Crystal record: InYNAs (P3m1)

This crystal was built from InGaNAs (P3m1; itself made from GaN by substitution) by replacing Ga by Y.

Method
r2SCAN: meta-GGA DFT (our DFT code), gave the structure
PBEsol: plane-wave DFT (our DFT code), relaxed for itself
LDA: plane-wave DFT (VASP), relaxed for itself

Computing times, on virtual CPUs of a shared Intel Xeon (Granite Rapids) server
Method | k-points | One run
r2SCAN (our DFT code) | 12×12×6 | 1.7 min on 1 CPU
r2SCAN (VASP) | 12×12×6 | not given
PBEsol (our DFT code) | 12×12×6 | 58 s on 1 CPU
LDA (VASP) | 12×12×6 | not given
One run is the wall time to compute the 4-atom cell from scratch, at fixed geometry with those k-points, plus any analysis of its bands, orbitals and charges, which differs between methods.

Structure
The crystal is trigonal (P3m1). Its primitive cell in extended XYZ format, in Å:
4
Lattice="4.0518 0 0 -2.0259 3.509 0 0 0 6.4083" pbc="T T T"
N 0 0 5.682
Y 2.026 1.17 5.972
As 2.026 1.17 2.47
In 0 0 3.499

Y has 1 As at 2.91 and 3 N at 2.36 Å; In has 3 As at 2.56 and 1 N at 2.18 Å.

Properties
Property | r2SCAN | PBEsol | LDA
Band gap (eV) | 1.27 | 0.75 | 0.77
Formation energy (eV/atom) | −0.925 | −0.743 | −0.853
Volume per atom (Å³) | 22.78 | 22.31 | 21.79
Harmonic-mean electron mass (m_e) | 0.185 | 0.143 | n/a
Harmonic-mean hole mass (m_e) | 0.24 | 0.19 | n/a
Highest TO phonon at Γ (cm⁻¹) | n/a | 468 | n/a

In r2SCAN the gap is direct; the valence edge is mainly As p. The machine-learned potential SevenNet-l3i5 has no result, as it relaxes the parent to another structure.

Stability
At 0 K, PBEsol finds no imaginary vibration at the zone centre.